Relaxed structures: Hg6PSb

In Hg6PSb, every Sb atom was replaced by As or Bi. Each began in the structure of Hg6PSb, and the atoms and the lattice relaxed within its symmetry.

Hg6PBi (P-6m2), unstable to distortion according to a learned potential, relaxed in PBE+D3(BJ) (Quantum ESPRESSO):
{"group": "P-6m2", "cell": {"a": 6.193, "c": 5.746}, "sites": [["Bi", "1d", "1/3", "2/3", 0.5], ["Hg", "3j", 0.1656, 0.3313, 0], ["Hg", "3k", 0.3402, 0.1701, 0.5], ["P", "1e", "2/3", "1/3", 0]]}

Hg6PAs (P-6m2), held on the lattice of Hg6PSb, relaxed in PBE+D3(BJ) (Quantum ESPRESSO):
{"group": "P-6m2", "cell": {"a": 6.122, "c": 5.755}, "sites": [["As", "1d", "1/3", "2/3", 0.5], ["Hg", "3j", 0.1682, 0.3364, 0], ["Hg", "3k", 0.3384, 0.1692, 0.5], ["P", "1e", "2/3", "1/3", 0]]}
